Orthorhombic Sc2Ni3Ge5 from first principles

The starting structure is that of Sc2Co3Si5 (Ibam), with Co replaced by Ni, and Si replaced by Ge.

Method
VASP relaxed the atoms and the lattice in PBE, with PBE PAW potentials (Sc_sv, Ni_pv, Ge_d), a 520 eV cutoff, Gaussian smearing of 0.1 eV and 5×5×5 k-points along the computed cell's own vectors. The spins are collinear and spin–orbit coupling is left out, so no moment has an orbital part. An atom's moment is the part within a sphere round it, so the atoms' moments needn't add up to the cell's.

Computing times, on virtual CPUs of a shared server
Method | k-points | Work | Runs | Total CPU time
PBE (VASP) | 5×5×5 | 1 cell of 20 atoms, relaxed | 5 | 7.2 h
A total includes any relaxation, mostly from another method's geometry, and further runs for band edges, spin states, other properties or references, whose cells and meshes can differ.

The PBE formation energy is against the pure elements, each relaxed by the same method, and has no fitted corrections. In a test on known compounds, such values lay typically 0.05 eV per atom from measured enthalpies, and over 0.18 in one case of ten. It doesn't show whether the crystal is stable against other compounds.

Results
Net spin moment of the 20-atom cell: PBE gives 0.00 μB
Formation energy: PBE gives −0.509 eV/atom
Volume: PBE gives 15.78 Å³ per atom

In PBE the state given has no atom with a moment of 0.1 μB or more, and no gap or one of under 0.1 eV. Its spins started with sizes of 1.5 μB on Ni. The crystal was first relaxed from a start with parallel spins, and two other patterns of signs were then tried at that geometry. Both ended with much the same moments as the first. An order that wasn't tried may lie lower. The relaxation kept the symmetry of the atoms and their starting spins. Any distortions of under 0.02 Å were then averaged out.

Structure
The crystal is orthorhombic (Ibam). Its 20-atom cell in JSON:
{"lattice_angstrom": [[-4.809, 5.667, 2.8952], [4.809, -5.667, 2.8952], [4.809, 5.667, -2.8952]], "species": ["Sc", "Sc", "Sc", "Sc", "Ni", "Ni", "Ni", "Ni", "Ni", "Ni", "Ge", "Ge", "Ge", "Ge", "Ge", "Ge", "Ge", "Ge", "Ge", "Ge"], "fractional": [[0.8585, 0.2711, 0.1295], [0.1415, 0.7289, 0.8705], [0.3585, 0.2289, 0.5874], [0.6415, 0.7711, 0.4126], [0.25, 0.25, 0.0], [0.75, 0.75, 0.0], [0.6416, 0.1048, 0.7464], [0.3584, 0.8952, 0.2536], [0.1416, 0.3952, 0.5368], [0.8584, 0.6048, 0.4632], [0.25, 0.75, 0.5], [0.75, 0.25, 0.5], [0.0277, 0.25, 0.7777], [0.4723, 0.25, 0.2223], [0.9723, 0.75, 0.2223], [0.5277, 0.75, 0.7777], [0.5913, 0.3312, 0.9225], [0.4087, 0.6688, 0.0775], [0.0913, 0.1688, 0.2602], [0.9087, 0.8312, 0.7398]]}

Spin moments in μB, in the same order of atoms:
PBE: 0.00 0.00 0.00 0.00 0.00 0.00 0.00 0.00 0.00 0.00 0.00 0.00 0.00 0.00 0.00 0.00 0.00 0.00 0.00 0.00